Crystal record: Ca2PdAgP2 (P-6m2)

Ca2PdAgP2 was modelled from Ca2PdCuP2 (P-6m2) by replacing Cu by Ag.

Method
Our DFT code relaxed the cell in r2SCAN, with our DFT code's soft PAW datasets, plane waves to 500 eV, Gaussian smearing of 0.1 eV. A copy was also relaxed with PBEsol (our DFT code).

Computing times, on virtual CPUs of a shared AMD EPYC server
Method | k-points | One run
r2SCAN (our DFT code) | 10×10×5 | 41 s on 1 CPU
PBEsol (our DFT code) | 10×10×5 | 26 s on 1 CPU
MS1 (VASP) | 10×10×5 | not given
SCAN (VASP) | 10×10×5 | not given
HSE06 (our DFT code) | 8×8×4 | 49 s on 4 CPUs
HSEsol+SOC (our DFT code) | 8×8×4 | 2.1 min on 12 CPUs
One run is the wall time to compute the 6-atom cell from scratch, at fixed geometry with those k-points, plus any analysis of its bands, orbitals and charges, which differs between methods.

The formation energy's elemental references include orthorhombic P. The plasma energy is the unscreened one, from the bands' slopes on the Fermi surface, which was sampled on a fine grid of its own, and not on the k-mesh. It is not the plasmon's energy, which is shifted by transitions between bands. Among metals that have been measured, Drude fits to optical data mostly come within 10% of such values for simple and noble metals. They are up to about 40% lower for transition metals and their compounds, and lower still for strongly correlated ones. The mean over directions is a root mean square, and can be far from the value in any one direction: here the values in the basal plane and along c differ more than tenfold. In so anisotropic a metal, the value for the direction that conducts least is rough, and can be off twofold or more. The resistivity is only the part that phonons cause in a perfect, ordered crystal, by the Boltzmann equation with harmonic phonons and no thermal expansion. In tests, half of 74 compounds measured 1.1 to 2 times r2SCAN's value, or 1.2 to 2.1 times PBEsol's, in part from their defects. A quarter measured more, carbides often several times as much, and a few about a third less than was computed. The mean over directions is the inverse of the mean conductivity, and is near a polycrystal's value.

Structure
The crystal is hexagonal, P-6m2 (No. 187), with a = 4.176 Å, c = 8.101 Å. Its sites are P 1d (1/3, 2/3, 1/2), 1e (2/3, 1/3, 0); Ca 2g (0, 0, 0.243); Ag 1f (2/3, 1/3, 1/2); Pd 1c (1/3, 2/3, 0).

Stability
At 0 K, r2SCAN finds no imaginary vibration in a supercell of 192 atoms.

Properties
Formation energy (eV/atom): r2SCAN gives −0.977, PBEsol gives −0.905
Volume per atom (Å³): r2SCAN gives 20.39, PBEsol gives 19.85
Resistivity from phonons at 300 K (mean over directions), in μΩ cm: r2SCAN gives 16.9, PBEsol gives 17.1
Drude plasma energy (mean over directions), in eV: r2SCAN gives 4.01, PBEsol gives 4.00

It has no band gap in r2SCAN, and the states at the Fermi level are mainly P p and Pd d. It has none in HSE06 or HSEsol+SOC either.